Relaxed structures: InGa5AlSb7

One point defect at a time was put into InGa5AlSb7: Ga vacancy (site 5 of 5); Sb vacancy (site 6 of 7); Al interstitial. The perfect cell has 28 atoms. Its lattice was held, and the atoms relaxed.

InGa5AlSb7 (Cm), relaxed in r2SCAN:
{"group": "Cm", "cell": {"a": 31.315, "b": 4.385, "c": 6.195, "beta": 101.41}, "sites": [["Al", "2a", 0.4999, 0.5, 0.0003], ["Ga", "2a", 0.0719, 0.5, 0.5731], ["Ga", "2a", 0.1406, 0, 0.1415], ["Ga", "2a", 0.2116, 0.5, 0.7102], ["Ga", "2a", 0.3595, 0.5, 0.8584], ["Ga", "2a", 0.4308, 0, 0.4312], ["In", "2a", 0.2858, 0, 0.2851], ["Sb", "2a", 0.0012, 0.5, 0.7528], ["Sb", "2a", 0.0706, 0, 0.325], ["Sb", "2a", 0.1419, 0.5, 0.8974], ["Sb", "2a", 0.2099, 0, 0.4657], ["Sb", "2a", 0.2856, 0.5, 0.0071], ["Sb", "2a", 0.3616, 0, 0.6179], ["Sb", "2a", 0.4292, 0.5, 0.1842]]}

InGa5AlSb7 (Cm), relaxed in PBEsol:
{"group": "Cm", "cell": {"a": 31.189, "b": 4.371, "c": 6.168, "beta": 101.41}, "sites": [["Al", "2a", 0.4999, 0.5, 0.9996], ["Ga", "2a", 0.072, 0.5, 0.5711], ["Ga", "2a", 0.1405, 0, 0.14], ["Ga", "2a", 0.2116, 0.5, 0.713], ["Ga", "2a", 0.3595, 0.5, 0.8606], ["Ga", "2a", 0.4308, 0, 0.4306], ["In", "2a", 0.2858, 0, 0.2861], ["Sb", "2a", 0.0012, 0.5, 0.2499], ["Sb", "2a", 0.0707, 0, 0.816], ["Sb", "2a", 0.142, 0.5, 0.3864], ["Sb", "2a", 0.2099, 0, 0.9541], ["Sb", "2a", 0.2856, 0.5, 0.5636], ["Sb", "2a", 0.3616, 0, 0.1052], ["Sb", "2a", 0.4291, 0.5, 0.6738]]}

InGa5AlSb7 (Cm), relaxed in r2SCAN+D4:
{"group": "Cm", "cell": {"a": 31.186, "b": 4.366, "c": 6.169, "beta": 101.41}, "sites": [["Al", "2a", 0.4999, 0.5, 0.0002], ["Ga", "2a", 0.072, 0.5, 0.5731], ["Ga", "2a", 0.1405, 0, 0.1413], ["Ga", "2a", 0.2116, 0.5, 0.7102], ["Ga", "2a", 0.3595, 0.5, 0.8584], ["Ga", "2a", 0.4308, 0, 0.4312], ["In", "2a", 0.2858, 0, 0.2854], ["Sb", "2a", 0.0012, 0.5, 0.7527], ["Sb", "2a", 0.0706, 0, 0.3251], ["Sb", "2a", 0.1419, 0.5, 0.8975], ["Sb", "2a", 0.2098, 0, 0.4657], ["Sb", "2a", 0.2856, 0.5, 0.007], ["Sb", "2a", 0.3616, 0, 0.6179], ["Sb", "2a", 0.4292, 0.5, 0.1843]]}

A neutral Ga vacancy (site 5 of 5) in InGa5AlSb7 (Cm), 28-atom cell, relaxed in r2SCAN:
27
Lattice="-1.2269 4.3851 6.0724 1.2269 4.3851 -6.0724 -15.6577 -2.1925 -0.0031" pbc="T T T"
Ga -10.192 2.199 -5.204
Sb -1.226 4.278 -4.85
Sb -12.648 2.213 -4.115
Sb -8.161 2.185 -3.441
Ga -13.144 0.018 -2.622
Ga -13.001 4.396 -2.612
Sb -3.581 2.159 -2.412
In -8.628 0.003 -1.721
Sb -0.033 2.226 -1.69
In -8.581 4.372 -1.72
Sb 0.237 6.596 -1.489
Ga -4.137 4.308 -0.854
Ga -4.147 0.028 -0.838
Sb -11.272 0.005 -0.671
Sb -11.197 4.389 -0.647
Al -0.069 0.073 -0.028
Al -0.085 4.363 -0.011
Sb -6.591 -0.003 0.263
Sb -6.569 4.358 0.263
Ga -11.464 2.196 0.856
Sb -2.48 4.492 1.216
Ga -6.948 2.181 1.76
Ga -6.797 6.562 1.802
Sb -13.898 2.202 1.963
Sb -9.478 2.188 2.638
Ga -2.773 2.192 2.579
Sb -5.179 2.175 3.761

A neutral Ga vacancy (site 5 of 5) in InGa5AlSb7 (Cm), 28-atom cell, relaxed in PBEsol:
27
Lattice="-1.2215 4.3707 6.046 1.2215 4.3707 -6.046 -15.5945 -2.1854 -0.0042" pbc="T T T"
Ga -10.139 2.187 -5.173
Sb -1.287 4.169 -4.705
Sb -12.628 2.206 -4.113
Sb -8.062 2.181 -3.443
Ga -13.171 0.006 -2.65
Ga -12.981 4.371 -2.583
Sb -3.35 2.182 -2.426
In -8.613 0.013 -1.721
Sb -0.181 2.187 -1.684
In -8.53 4.354 -1.716
Sb 0.186 6.558 -1.483
Ga -4.039 0.059 -0.837
Ga -4.024 4.309 -0.835
Sb -11.276 -0.001 -0.69
Sb -11.148 4.369 -0.649
Al -0.166 0.029 0.005
Al -0.181 4.347 0.002
Sb -6.516 0.042 0.217
Sb -6.481 4.328 0.236
Ga -11.438 2.183 0.85
Sb -2.51 4.573 1.341
Ga -6.667 6.561 1.732
Ga -6.901 2.183 1.767
Sb -13.888 2.169 1.935
Ga -2.754 2.186 2.493
Sb -9.441 2.184 2.62
Sb -5.125 2.183 3.753

A neutral Ga vacancy (site 5 of 5) in InGa5AlSb7 (Cm), 28-atom cell, relaxed in r2SCAN+D4:
27
Lattice="-1.2218 4.3665 6.0472 1.2218 4.3665 -6.0472 -15.593 -2.1832 -0.0031" pbc="T T T"
Ga -10.142 2.193 -5.181
Sb -1.216 4.229 -4.791
Sb -12.601 2.215 -4.108
Sb -8.105 2.171 -3.432
Ga -13.116 0.028 -2.624
Ga -12.956 4.383 -2.599
Sb -3.507 2.121 -2.402
In -8.598 0.001 -1.714
Sb -0.078 2.244 -1.693
In -8.542 4.348 -1.712
Sb 0.224 6.584 -1.484
Ga -4.096 4.268 -0.854
Ga -4.106 0.007 -0.82
Sb -11.243 0.009 -0.677
Sb -11.151 4.374 -0.647
Al -0.088 0.089 -0.033
Al -0.117 4.37 -0.002
Sb -6.554 -0.005 0.256
Sb -6.525 4.324 0.254
Ga -11.425 2.19 0.851
Sb -2.496 4.507 1.247
Ga -6.916 2.165 1.758
Ga -6.735 6.526 1.786
Sb -13.855 2.198 1.951
Ga -2.759 2.183 2.549
Sb -9.441 2.175 2.623
Sb -5.149 2.15 3.748

A neutral Sb vacancy (site 6 of 7) in InGa5AlSb7 (Cm), 28-atom cell, relaxed in r2SCAN:
27
Lattice="-1.2269 4.3851 6.0724 1.2269 4.3851 -6.0724 -15.6577 -2.1925 -0.0031" pbc="T T T"
Sb -1.268 4.432 -4.824
Sb -12.594 2.199 -4.093
Sb -7.921 2.128 -3.524
Ga -2.557 2.582 -3.097
Ga -13.189 0.018 -2.597
Ga -12.957 4.41 -2.605
In -8.477 4.301 -1.786
Sb -0.086 2.235 -1.553
Sb 0.258 6.602 -1.511
Ga -3.819 4.089 -1.081
Sb -11.283 -0.003 -0.665
Sb -11.107 4.38 -0.678
Al -0.049 0.019 0.026
Sb -6.317 4.24 0.056
Al -0.118 4.432 0.065
Sb -6.687 -0.031 0.274
Ga -11.434 2.207 0.847
Ga -11.314 6.559 0.887
Sb -2.537 4.68 1.223
Ga -6.916 2.227 1.688
Ga -6.347 6.422 1.734
Sb -13.874 2.227 1.968
Ga -2.744 2.392 2.542
Sb -9.437 2.171 2.61
Sb -5.144 2.132 3.68
In -9.892 4.397 4.266
Ga -5.496 4.061 5.422

A neutral Sb vacancy (site 6 of 7) in InGa5AlSb7 (Cm), 28-atom cell, relaxed in PBEsol:
27
Lattice="-1.2215 4.3707 6.046 1.2215 4.3707 -6.046 -15.5945 -2.1854 -0.0042" pbc="T T T"
Sb -1.26 4.414 -4.784
Sb -12.533 2.192 -4.078
Sb -7.855 2.127 -3.513
Ga -2.577 2.564 -3.09
Ga -13.158 0.017 -2.594
Ga -12.904 4.396 -2.596
In -8.431 4.288 -1.773
Sb -0.121 2.223 -1.576
Sb 0.253 6.575 -1.508
Ga -3.778 4.045 -1.081
Sb -11.249 -0.004 -0.67
Sb -11.053 4.368 -0.677
Al -0.048 0.018 0.025
Sb -6.266 4.227 0.051
Al -0.137 4.409 0.06
Sb -6.681 -0.033 0.285
Ga -11.386 2.201 0.839
Ga -11.248 6.539 0.889
Sb -2.54 4.702 1.235
Ga -6.885 2.227 1.685
Ga -6.288 6.397 1.736
Sb -13.822 2.219 1.951
Ga -2.738 2.397 2.526
Sb -9.398 2.167 2.603
Sb -5.123 2.107 3.678
In -9.861 4.394 4.242
Ga -5.479 4.052 5.402

A neutral Sb vacancy (site 6 of 7) in InGa5AlSb7 (Cm), 28-atom cell, relaxed in r2SCAN+D4:
27
Lattice="-1.2218 4.3665 6.0472 1.2218 4.3665 -6.0472 -15.593 -2.1832 -0.0031" pbc="T T T"
Sb -1.266 4.409 -4.8
Sb -12.537 2.187 -4.075
Sb -7.872 2.118 -3.51
Ga -2.563 2.57 -3.079
Ga -13.145 0.015 -2.587
Ga -12.903 4.39 -2.594
In -8.439 4.282 -1.778
Sb -0.099 2.223 -1.549
Sb 0.257 6.573 -1.507
Ga -3.802 4.069 -1.077
Sb -11.243 -0.004 -0.664
Sb -11.059 4.361 -0.676
Al -0.05 0.016 0.03
Sb -6.287 4.223 0.057
Al -0.12 4.414 0.064
Sb -6.66 -0.033 0.272
Ga -11.387 2.197 0.843
Ga -11.259 6.53 0.885
Sb -2.528 4.668 1.22
Ga -6.887 2.217 1.682
Ga -6.305 6.395 1.734
Sb -13.818 2.216 1.959
Ga -2.733 2.383 2.528
Sb -9.398 2.161 2.598
Sb -5.122 2.124 3.667
In -9.856 4.379 4.249
Ga -5.471 4.062 5.388

A neutral Al interstitial in InGa5AlSb7 (Cm), 28-atom cell, relaxed in r2SCAN:
29
Lattice="-1.2269 4.3851 6.0724 1.2269 4.3851 -6.0724 -15.6577 -2.1925 -0.0031" pbc="T T T"
Sb -1.215 4.491 -5.036
Ga -5.782 2.258 -4.393
Sb -12.577 2.293 -4.163
Sb -8.253 2.26 -3.462
Ga -1.696 2.265 -3.53
Ga -12.927 4.464 -2.676
Ga -12.798 0.074 -2.61
Sb -4.064 2.263 -2.37
In -8.535 0.066 -1.784
In -8.587 4.464 -1.803
Sb 0.286 2.281 -1.593
Sb 0.292 6.661 -1.631
Ga -4.248 0.049 -0.915
Ga -4.268 4.477 -0.921
Sb -11.172 4.457 -0.706
Sb -11.093 0.07 -0.622
Al -15.635 -2.118 -0.089
Al -15.638 2.292 -0.075
Sb -6.641 4.463 0.225
Sb -6.61 0.067 0.251
Ga -11.368 2.286 0.794
Ga -11.389 6.623 0.79
Sb -2.456 4.434 1.029
Al -0.349 6.667 1.608
Ga -6.962 2.27 1.678
Sb -13.789 2.248 1.908
Ga -2.793 2.271 2.543
Sb -9.442 2.271 2.601
Sb -5.199 2.266 3.659

A neutral Al interstitial in InGa5AlSb7 (Cm), 28-atom cell, relaxed in PBEsol:
29
Lattice="-1.2215 4.3707 6.046 1.2215 4.3707 -6.046 -15.5945 -2.1854 -0.0042" pbc="T T T"
Sb -1.196 4.472 -5.008
Ga -5.772 2.249 -4.365
Sb -12.541 2.28 -4.146
Ga -1.714 2.259 -3.523
Sb -8.232 2.25 -3.435
Ga -12.883 4.451 -2.668
Ga -12.723 0.074 -2.59
Sb -4.067 2.253 -2.345
In -8.491 0.063 -1.76
In -8.553 4.451 -1.789
Sb 0.293 2.272 -1.642
Sb 0.284 6.639 -1.615
Ga -4.222 0.044 -0.901
Ga -4.246 4.466 -0.912
Sb -11.13 4.443 -0.705
Sb -11.035 0.068 -0.596
Al -15.565 -2.08 -0.114
Al -15.568 2.251 -0.103
Sb -6.614 4.451 0.229
Sb -6.575 0.065 0.265
Ga -11.327 2.286 0.796
Ga -11.352 6.593 0.794
Sb -2.433 4.426 1.026
Al -0.332 6.643 1.548
Ga -6.937 2.266 1.674
Sb -13.745 2.247 1.896
Ga -2.783 2.265 2.532
Sb -9.408 2.266 2.597
Sb -5.179 2.26 3.645

A neutral Al interstitial in InGa5AlSb7 (Cm), 28-atom cell, relaxed in r2SCAN+D4:
29
Lattice="-1.2218 4.3665 6.0472 1.2218 4.3665 -6.0472 -15.593 -2.1832 -0.0031" pbc="T T T"
Sb -1.208 4.473 -5.015
Ga -5.758 2.249 -4.373
Sb -12.526 2.284 -4.146
Ga -1.692 2.256 -3.517
Sb -8.219 2.25 -3.448
Ga -12.876 4.445 -2.668
Ga -12.743 0.074 -2.599
Sb -4.048 2.253 -2.358
In -8.499 0.065 -1.773
In -8.553 4.444 -1.793
Sb 0.284 2.273 -1.59
Sb 0.289 6.633 -1.627
Ga -4.228 0.048 -0.909
Ga -4.249 4.457 -0.917
Sb -11.129 4.438 -0.704
Sb -11.048 0.07 -0.617
Al -15.569 -2.106 -0.092
Al -15.572 2.28 -0.077
Sb -6.613 4.444 0.225
Sb -6.58 0.067 0.252
Ga -11.321 2.277 0.792
Ga -11.343 6.594 0.787
Sb -2.445 4.414 1.024
Al -0.347 6.639 1.597
Ga -6.932 2.261 1.673
Sb -13.732 2.237 1.9
Ga -2.783 2.261 2.532
Sb -9.403 2.261 2.59
Sb -5.177 2.256 3.645
